W2Mo4RuRh (Pmmm)

W2Mo4RuRh was built from W2Mo4RuIr (Pmmm; itself made from Mo6RuIr by substitution) by replacing Ir by Rh.

Our DFT code relaxed the cell in r2SCAN, with our DFT code's soft PAW datasets, plane waves to 500 eV, Gaussian smearing of 0.1 eV. That geometry also served for the hybrid HSE06 (our DFT code). A copy was also relaxed with PBEsol (our DFT code) and the machine-learned potential PET-OMAD-S.

Computing times, on virtual CPUs of a shared AMD EPYC server
Method | k-points | One run
r2SCAN (our DFT code) | 7×7×7 | 57 s on 1 CPU
r2SCAN (GPAW) | 7×7×7 | not given
PBEsol (our DFT code) | 7×7×7 | 42 s on 1 CPU
HSE06 (our DFT code) | 6×6×6 | 60 s on 4 CPUs
PET-OMAD-S | n/a | under 1 s on 1 CPU
One run is the wall time to compute the 8-atom cell from scratch, at fixed geometry with those k-points, plus any analysis of its bands, orbitals and charges, which differs between methods.

HSE06 tends to make a metal's bands too wide and its moments too large, so a GGA is often nearer to measurement. The density of states is a broadened average over interpolated bands, and can be 20% or more from the value at the Fermi level itself.

The crystal is orthorhombic, Pmmm (No. 47), with a = 4.939 Å, b = 4.947 Å, c = 5.009 Å. Its sites are Mo 2k (0.249, 1/2, 0), 2n (0, 0.247, 1/2); Ru 1a (0, 0, 0); W 2s (1/2, 0, 0.249); Rh 1h (1/2, 1/2, 1/2).

Property | r2SCAN | HSE06 | PBEsol | PET-OMAD-S
Formation energy (eV/atom) | 0.048 | n/a | 0.029 | 0.031
Volume per atom (Å³) | 15.30 | n/a | 15.06 | 15.06
Bulk modulus (GPa) | n/a | n/a | 299 | 275
Density of states at E_F (states/eV per atom) | 1.04 | 0.81 | 1.13 | n/a
Shear modulus (GPa) | n/a | n/a | 112 | 97
Debye temperature from elasticity (K) | n/a | n/a | 395 | 367
Highest phonon at Γ (cm⁻¹) | n/a | n/a | 275 | 263

It has no band gap in r2SCAN. It has none in HSE06 either.

At 0 K, PBEsol finds an imaginary vibration in a supercell of 144 atoms, which may only come from too few k-points. In r2SCAN it is unstable against its elements.